Relaxed structures: V2S5

The crystal structure of V2S5 at 1.5 GPa was changed from Cmmm to I4/mmm, P2/m or Pmmn. The composition was held, and the atoms and the lattice relaxed at 1.5 GPa within each structure's symmetry.

V2S5 (I4/mmm), at 1.5 GPa, relaxed in PBE (VASP):
{"group": "I4/mmm", "cell": {"a": 6.113, "c": 10.653}, "sites": [["S", "2a", 0, 0, 0], ["S", "8f", 0.25, 0.25, 0.25], ["V", "4e", 0, 0, 0.2]]}

V2S5 (P2/m), at 1.5 GPa, spin-polarized, relaxed in PBE (VASP):
{"group": "P2/m", "cell": {"a": 4.59, "b": 4.489, "c": 7.665, "beta": 107.41}, "sites": [["S", "1g", 0.5, 0, 0.5], ["S", "2m", 0.1848, 0, 0.8695], ["S", "2n", 0.3469, 0.5, 0.194], ["V", "2m", 0.3498, 0, 0.1998]]}

V2S5 (Pmmn), at 1.5 GPa, relaxed in PBE (VASP):
{"group": "Pmmn", "origin": 2, "cell": {"a": 4.266, "b": 13.855, "c": 5.799}, "sites": [["S", "2a", 0.25, 0.25, 0.0378], ["S", "4e", 0.25, 0.1093, 0.5419], ["S", "4e", 0.25, 0.5694, 0.969], ["V", "4e", 0.25, 0.1016, 0.8881]]}
